Relaxed structures: HfTaS2Se2

In HfTaS2Se2, every Ta atom was replaced by V, W or Re. Each began in the structure of HfTaS2Se2, and the atoms and the lattice relaxed within its symmetry.

HfTaS2Se2 (P-3m1), relaxed in LDA (GPAW):
{"group": "P-3m1", "cell": {"a": 3.477, "c": 11.7}, "sites": [["Hf", "1a", 0, 0, 0], ["S", "2d", "1/3", "2/3", 0.1275], ["Se", "2d", "1/3", "2/3", 0.6382], ["Ta", "1b", 0, 0, 0.5]]}

HfTaS2Se2 (P-3m1), relaxed in r2SCAN+rVV10 (our DFT code):
{"group": "P-3m1", "cell": {"a": 3.559, "c": 12.16}, "sites": [["Hf", "1a", 0, 0, 0], ["S", "2d", "1/3", "2/3", 0.1212], ["Se", "2d", "1/3", "2/3", 0.6317], ["Ta", "1b", 0, 0, 0.5]]}

HfVS2Se2 (P-3m1), spin-polarized, relaxed in rVV10 (our DFT code):
{"group": "P-3m1", "cell": {"a": 3.573, "c": 11.947}, "sites": [["Hf", "1a", 0, 0, 0], ["S", "2d", "1/3", "2/3", 0.1255], ["Se", "2d", "1/3", "2/3", 0.6259], ["V", "1b", 0, 0, 0.5]]}

HfVS2Se2 (P-3m1), spin-polarized, relaxed in LDA (GPAW):
{"group": "P-3m1", "cell": {"a": 3.415, "c": 11.449}, "sites": [["Hf", "1a", 0, 0, 0], ["S", "2d", "1/3", "2/3", 0.1326], ["Se", "2d", "1/3", "2/3", 0.6307], ["V", "1b", 0, 0, 0.5]]}

HfVS2Se2 (P-3m1), spin-polarized, relaxed in r2SCAN+rVV10 (our DFT code):
{"group": "P-3m1", "cell": {"a": 3.534, "c": 11.979}, "sites": [["Hf", "1a", 0, 0, 0], ["S", "2d", "1/3", "2/3", 0.1236], ["Se", "2d", "1/3", "2/3", 0.6239], ["V", "1b", 0, 0, 0.5]]}

HfWS2Se2 (P-3m1), unstable to distortion according to a learned potential, relaxed in LDA (GPAW):
{"group": "P-3m1", "cell": {"a": 3.411, "c": 11.624}, "sites": [["Hf", "1a", 0, 0, 0], ["S", "2d", "1/3", "2/3", 0.1311], ["Se", "2d", "1/3", "2/3", 0.6378], ["W", "1b", 0, 0, 0.5]]}

HfWS2Se2 (P-3m1), unstable to distortion according to a learned potential, relaxed in r2SCAN+rVV10 (our DFT code):
{"group": "P-3m1", "cell": {"a": 3.497, "c": 12.107}, "sites": [["Hf", "1a", 0, 0, 0], ["S", "2d", "1/3", "2/3", 0.1241], ["Se", "2d", "1/3", "2/3", 0.6305], ["W", "1b", 0, 0, 0.5]]}

HfReS2Se2 (P-3m1), spin-polarized, unstable to distortion according to a learned potential, relaxed in LDA (GPAW):
{"group": "P-3m1", "cell": {"a": 3.464, "c": 11.265}, "sites": [["Hf", "1a", 0, 0, 0], ["Re", "1b", 0, 0, 0.5], ["S", "2d", "1/3", "2/3", 0.1334], ["Se", "2d", "1/3", "2/3", 0.6335]]}

HfReS2Se2 (P-3m1), spin-polarized, unstable to distortion according to a learned potential, relaxed in r2SCAN+rVV10 (our DFT code) (doubtful):
{"group": "P-3m1", "cell": {"a": 3.583, "c": 11.791}, "sites": [["Hf", "1a", 0, 0, 0], ["Re", "1b", 0, 0, 0.5], ["S", "2d", "1/3", "2/3", 0.124], ["Se", "2d", "1/3", "2/3", 0.6249]]}

HfVS2Se2 (P-3m1), held on the lattice of HfTaS2Se2, spin-polarized, relaxed in rVV10 (our DFT code):
{"group": "P-3m1", "cell": {"a": 3.6, "c": 12.147}, "sites": [["Hf", "1a", 0, 0, 0], ["S", "2d", "1/3", "2/3", 0.1227], ["Se", "2d", "1/3", "2/3", 0.6234], ["V", "1b", 0, 0, 0.5]]}

HfVS2Se2 (P-3m1), held on the lattice of HfTaS2Se2, spin-polarized, relaxed in LDA (GPAW):
{"group": "P-3m1", "cell": {"a": 3.477, "c": 11.696}, "sites": [["Hf", "1a", 0, 0, 0], ["S", "2d", "1/3", "2/3", 0.1275], ["Se", "2d", "1/3", "2/3", 0.6262], ["V", "1b", 0, 0, 0.5]]}

HfVS2Se2 (P-3m1), held on the lattice of HfTaS2Se2, spin-polarized, relaxed in r2SCAN+rVV10 (our DFT code):
{"group": "P-3m1", "cell": {"a": 3.559, "c": 12.16}, "sites": [["Hf", "1a", 0, 0, 0], ["S", "2d", "1/3", "2/3", 0.1211], ["Se", "2d", "1/3", "2/3", 0.6216], ["V", "1b", 0, 0, 0.5]]}
